Cubic Hf3ZrCo2 from first principles

The starting structure is that of Hf2Fe (Fd-3m), with Fe replaced by Co, and the Hf on one of its sites replaced by Zr.

Method
VASP relaxed the atoms and the lattice in PBE, with PBE PAW potentials (Co, Zr_sv, Hf_pv), a 520 eV cutoff, Gaussian smearing of 0.1 eV and 4×4×4 k-points along the computed cell's own vectors. The spins are collinear and spin–orbit coupling is left out, so no moment has an orbital part. An atom's moment is the part within a sphere round it, so the atoms' moments needn't add up to the cell's.

Computing times, on virtual CPUs of a shared Intel Xeon server
Method | k-points | Work | Runs | Total CPU time
PBE (VASP) | 4×4×4 | 1 cell of 24 atoms, relaxed | 4 | 3.3 h
A total includes any relaxation, mostly from another method's geometry, and further runs for band edges, spin states, other properties or references, whose cells and meshes can differ.

The PBE formation energy is against the pure elements, each relaxed by the same method, and has no fitted corrections. In a test on known compounds, such values lay typically 0.05 eV per atom from measured enthalpies, and over 0.18 in one case of ten. It doesn't show whether the crystal is stable against other compounds.

Structure
The crystal is cubic (Fd-3m). Its 24-atom cell in extended XYZ format, in Å:
24
Lattice="0 6.0283 6.0283 6.0283 0 6.0283 6.0283 6.0283 0" pbc="T T T"
Co 7.22 10.865 7.22
Co 7.851 7.851 4.205
Co 4.205 7.851 7.851
Co 4.205 4.205 4.205
Co 10.865 7.22 7.22
Co 10.865 10.865 10.865
Co 7.22 7.22 10.865
Co 7.851 4.205 7.851
Zr 4.521 1.507 4.521
Zr 4.521 4.521 1.507
Zr 1.507 4.521 4.521
Zr 1.507 1.507 1.507
Hf 9.042 9.042 11.293
Hf 3.777 6.028 6.028
Hf 8.279 6.028 6.028
Hf 6.028 6.028 8.279
Hf 6.028 8.279 6.028
Hf 6.028 3.777 6.028
Hf 9.042 6.792 9.042
Hf 11.293 9.042 9.042
Hf 6.792 9.042 9.042
Hf 9.042 11.293 9.042
Hf 6.028 6.028 3.777
Hf 9.042 9.042 6.792

Spin moments in μB, in the same order of atoms:
PBE: 0.00 0.00 0.00 0.00 0.00 0.00 0.00 0.00 0.00 0.00 0.00 0.00 0.00 0.00 0.00 0.00 0.00 0.00 0.00 0.00 0.00 0.00 0.00 0.00

Results
Property | Method and value
Net spin moment of the 24-atom cell | PBE gives 0.00 μB
Formation energy | PBE gives −0.277 eV/atom
Volume | PBE gives 18.26 Å³ per atom

In PBE the state given has no atom with a moment of 0.1 μB or more, and no gap or one of under 0.1 eV. Its spins started with sizes of 2.5 μB on Co. The crystal was first relaxed from a start with parallel spins, and two other patterns of signs were then tried at that geometry. Both ended with much the same moments as the first. An order that wasn't tried may lie lower. The relaxation kept the symmetry of the atoms and their starting spins. Any distortions of under 0.02 Å were then averaged out.